Relaxed structures: Ca8N4Se

One point defect at a time was put into Ca8N4Se: Ca interstitial; Se interstitial. The perfect cell has 26 atoms. Its lattice was held, and the atoms relaxed.

Ca8N4Se (I-4m2), relaxed in r2SCAN:
{"group": "I-4m2", "cell": {"a": 7.505, "c": 10.625}, "sites": [["Ca", "8i", 0, 0.2157, 0.6077], ["Ca", "8i", 0, 0.2933, 0.1468], ["N", "8i", 0, 0.2482, 0.3759], ["Se", "2a", 0, 0, 0]]}

Ca8N4Se (I-4m2), relaxed in PBEsol:
{"group": "I-4m2", "cell": {"a": 7.441, "c": 10.543}, "sites": [["Ca", "8i", 0, 0.2165, 0.608], ["Ca", "8i", 0, 0.2928, 0.1467], ["N", "8i", 0, 0.2477, 0.3762], ["Se", "2a", 0, 0, 0]]}

A neutral Ca interstitial in Ca8N4Se (I-4m2), 26-atom cell, relaxed in r2SCAN:
27
Lattice="5.3067 0 -5.3067 5.3067 0 5.3067 0 -10.6252 0" pbc="T T T"
Se 4.335 -1.376 -4.122
Ca 6.854 -0.145 -3.364
Ca 6.798 -3.739 -1.857
Ca 3.81 -6.858 -1.737
N 4.138 -9.219 -1.469
Ca 4.332 -1.005 -1.263
N 6.749 -1.036 -1.319
Ca 6.512 -9.205 -1.014
Ca 1.588 -2.21 0.116
Ca 1.126 -6.615 0.927
Ca 9.438 -4.281 0.858
Ca 4.262 -9.436 1.023
N 1.393 -4.265 0.984
Se 6.594 -3.993 1.003
Ca 6.749 -1.129 1.034
N 9.268 -6.761 1.079
N 3.473 -1.203 1.099
N 6.662 -9.281 1.258
Ca 6.827 -6.843 1.344
Ca 3.803 -4.006 1.308
Ca 9.125 -9.129 1.355
Ca 6.863 -9.163 3.638
Ca 3.798 -1.594 3.575
N 6.585 -6.815 3.748
N 3.953 -4.122 3.683
Ca 6.373 -4.543 3.756
Ca 4.082 -6.612 3.968

A neutral Ca interstitial in Ca8N4Se (I-4m2), 26-atom cell, relaxed in PBEsol:
27
Lattice="5.2613 0 -5.2613 5.2613 0 5.2613 0 -10.5427 0" pbc="T T T"
Se 4.301 -1.369 -4.092
Ca 6.787 -0.126 -3.341
Ca 6.726 -3.692 -1.859
Ca 3.789 -6.795 -1.707
N 4.113 -9.145 -1.456
N 6.696 -1.026 -1.306
Ca 4.301 -0.997 -1.248
Ca 6.472 -9.132 -0.998
Ca 1.584 -2.188 0.098
Ca 9.353 -4.245 0.849
Ca 1.118 -6.572 0.926
Ca 4.226 -9.348 1.025
N 1.378 -4.233 0.965
Se 6.526 -3.97 0.972
Ca 6.694 -1.126 1.035
N 9.188 -6.705 1.079
N 3.436 -1.171 1.088
N 6.607 -9.217 1.263
Ca 9.053 -9.059 1.35
Ca 6.765 -6.795 1.339
Ca 3.763 -4.016 1.289
Ca 3.769 -1.581 3.529
Ca 6.801 -9.102 3.628
N 3.913 -4.094 3.644
N 6.53 -6.767 3.722
Ca 6.318 -4.506 3.716
Ca 4.035 -6.564 3.933

A neutral Se interstitial in Ca8N4Se (I-4m2), 26-atom cell, relaxed in r2SCAN:
27
Lattice="5.3067 0 -5.3067 5.3067 0 5.3067 0 -10.6252 0" pbc="T T T"
Ca 6.263 -6.546 -4.249
N 6.464 -4.148 -4.008
Se 6.658 -9.26 -3.914
Ca 3.591 -7.061 -1.623
Ca 6.738 -3.829 -1.626
N 3.926 -9.427 -1.381
N 9.128 -4.184 -1.353
N 6.569 -1.471 -1.37
Ca 6.373 -9.646 -1.171
Ca 9.345 -6.595 -1.17
Ca 4.113 -1.243 -1.171
Se 5.155 -5.446 -0.052
Ca 4.113 -9.652 1.066
Ca 9.346 -4.296 1.067
Ca 6.373 -1.249 1.07
N 9.128 -6.708 1.249
N 6.569 -9.422 1.268
N 3.926 -1.466 1.278
Ca 1.436 -1.537 1.411
Ca 9.055 -9.283 1.477
Ca 6.738 -7.063 1.523
Ca 3.591 -3.831 1.518
Ca 3.748 -1.611 3.728
Ca 6.743 -9.353 3.793
Se 6.655 -1.629 3.814
N 6.464 -6.745 3.904
Ca 6.262 -4.344 4.143

A neutral Se interstitial in Ca8N4Se (I-4m2), 26-atom cell, relaxed in PBEsol:
27
Lattice="5.2613 0 -5.2613 5.2613 0 5.2613 0 -10.5427 0" pbc="T T T"
Ca 6.224 -6.5 -4.203
N 6.409 -4.109 -3.975
Se 6.584 -9.208 -3.896
Ca 3.566 -7.006 -1.608
Ca 6.68 -3.802 -1.607
N 3.892 -9.358 -1.372
N 6.517 -1.453 -1.357
N 9.056 -4.144 -1.338
Ca 6.319 -9.56 -1.165
Ca 9.263 -6.543 -1.169
Ca 4.074 -1.239 -1.161
Se 5.113 -5.404 -0.05
Ca 4.075 -9.569 1.06
Ca 9.263 -4.265 1.066
Ca 6.319 -1.249 1.064
N 9.057 -6.664 1.234
N 6.517 -9.355 1.255
N 3.891 -1.449 1.27
Ca 1.416 -1.529 1.401
Ca 8.975 -9.216 1.46
Ca 6.682 -7.006 1.505
Ca 3.565 -3.801 1.505
Ca 3.713 -1.592 3.699
Ca 6.678 -9.278 3.759
Se 6.583 -1.599 3.795
N 6.41 -6.699 3.873
Ca 6.223 -4.308 4.1
